Relaxed structures: In4Sb3As

In In4Sb3As, one In atom in 16 (site 4 of 4) was replaced by Al, Ru or Sn. All runs used one cell of 32 atoms, in which the atoms and the lattice relaxed.

Al substituting for In (site 4 of 4) in In4Sb3As (P3m1), 1 in 16, relaxed in PBEsol (VASP):
{"group": "P3m1", "cell": {"a": 9.019, "c": 14.828}, "sites": [["Al", "1a", 0, 0, 0.5121], ["As", "1a", 0, 0, 0.6803], ["As", "3d", 0.5003, 0.0006, 0.6881], ["In", "1a", 0, 0, 0.9968], ["In", "1c", "2/3", "1/3", 0.252], ["In", "1c", "2/3", "1/3", 0.7403], ["In", "3d", 0.0014, 0.5007, 0.9974], ["In", "3d", 0.1655, 0.331, 0.2567], ["In", "3d", 0.166, 0.3321, 0.7374], ["In", "3d", 0.5001, 0.0001, 0.5096], ["Sb", "1a", 0, 0, 0.1863], ["Sb", "1c", "2/3", "1/3", 0.4416], ["Sb", "1c", "2/3", "1/3", 0.9316], ["Sb", "3d", 0.0025, 0.5012, 0.1879], ["Sb", "3d", 0.1604, 0.3209, 0.447], ["Sb", "3d", 0.1663, 0.3327, 0.9288]]}

Ru substituting for In (site 4 of 4) in In4Sb3As (P3m1), 1 in 16, relaxed in PBEsol (VASP):
{"group": "P3m1", "cell": {"a": 9.017, "c": 14.758}, "sites": [["As", "1a", 0, 0, 0.6647], ["As", "3d", 0.5009, 0.0017, 0.6888], ["In", "1a", 0, 0, 0.997], ["In", "1c", "2/3", "1/3", 0.2506], ["In", "1c", "2/3", "1/3", 0.7417], ["In", "3d", 0.003, 0.5015, 0.9976], ["In", "3d", 0.1647, 0.3294, 0.2594], ["In", "3d", 0.1648, 0.3295, 0.7344], ["In", "3d", 0.5007, 0.0013, 0.51], ["Ru", "1a", 0, 0, 0.5058], ["Sb", "1a", 0, 0, 0.187], ["Sb", "1c", "2/3", "1/3", 0.4404], ["Sb", "1c", "2/3", "1/3", 0.9342], ["Sb", "3d", 0.0041, 0.5021, 0.1896], ["Sb", "3d", 0.154, 0.308, 0.452], ["Sb", "3d", 0.1659, 0.3317, 0.9278]]}

Sn substituting for In (site 4 of 4) in In4Sb3As (P3m1), 1 in 16, relaxed in PBEsol (VASP):
{"group": "P3m1", "cell": {"a": 9.112, "c": 14.79}, "sites": [["As", "1a", 0, 0, 0.6891], ["As", "3d", 0.5008, 0.0016, 0.6919], ["In", "1a", 0, 0, 0.996], ["In", "1c", "2/3", "1/3", 0.25], ["In", "1c", "2/3", "1/3", 0.7408], ["In", "3d", 0.0019, 0.5009, 0.9951], ["In", "3d", 0.1665, 0.333, 0.253], ["In", "3d", 0.1674, 0.3348, 0.7358], ["In", "3d", 0.5031, 0.0063, 0.5144], ["Sb", "1a", 0, 0, 0.1877], ["Sb", "1c", "2/3", "1/3", 0.4412], ["Sb", "1c", "2/3", "1/3", 0.9328], ["Sb", "3d", 0.0013, 0.5007, 0.1869], ["Sb", "3d", 0.166, 0.332, 0.929], ["Sb", "3d", 0.1702, 0.3404, 0.445], ["Sn", "1a", 0, 0, 0.5089]]}
